Monoclinic P2Se3 from first principles

The starting structure is that of As2O3 (P2_1/c), with As replaced by P and O replaced by Se.

Method
We optimised the atoms and lattice with plane-wave PBE+D3(BJ) in GPAW, keeping the symmetry.

Computing times, on virtual CPUs of a shared server
Method | k-points | One run
PBE+D3(BJ) (GPAW) | 5×2×3 | 4.1 min on 4 CPUs
One run is the wall time to compute the 20-atom cell from scratch, at fixed geometry with those k-points, plus any analysis of its bands, orbitals and charges, which differs between methods.

A machine-learned potential finds that this structure, once disturbed, distorts and gains at least 10 meV per atom. The formation energy's elemental references include orthorhombic P. In PBE+D3(BJ), the conduction edge lies off the points of symmetry and was only roughly located, which at times puts the electron mass 10% or more off.

Structure
data_P2Se3
_symmetry_space_group_name_H-M 'P21/c'
_symmetry_Int_Tables_number 14
_cell_length_a 5.5
_cell_length_b 13.279
_cell_length_c 8.235
_cell_angle_alpha 90
_cell_angle_beta 125.66
_cell_angle_gamma 90
loop_
_atom_site_label
_atom_site_fract_x
_atom_site_fract_y
_atom_site_fract_z
P1 0.4671 0.3567 0.4751
P2 0.2725 0.0766 0.3252
Se1 0.927 0.147 0.0175
Se2 0.6554 0.0685 0.2807
Se3 0.4511 0.307 0.0763

P has 3 Se at 2.29 to 2.35 Å.

Stability
At 0 K, PBE+D3(BJ) finds almost no stiffness against one strain. In PBE+D3(BJ) it is unstable against its elements.

Properties
Band gap (eV): PBE+D3(BJ) gives 0.81
Formation energy (eV/atom): PBE+D3(BJ) gives 0.071
Volume per atom (Å³): PBE+D3(BJ) gives 24.43
Harmonic-mean electron mass (m_e): PBE+D3(BJ) gives 0.308
Highest TO phonon at Γ (cm⁻¹): PBE+D3(BJ) gives 363

In PBE+D3(BJ) the gap is indirect; the valence edge is mainly Se p; the conduction edge is mainly P p and Se p. The machine-learned potential MACE-MPA-0+D3(BJ) has no result, as it relaxes the crystal to another structure.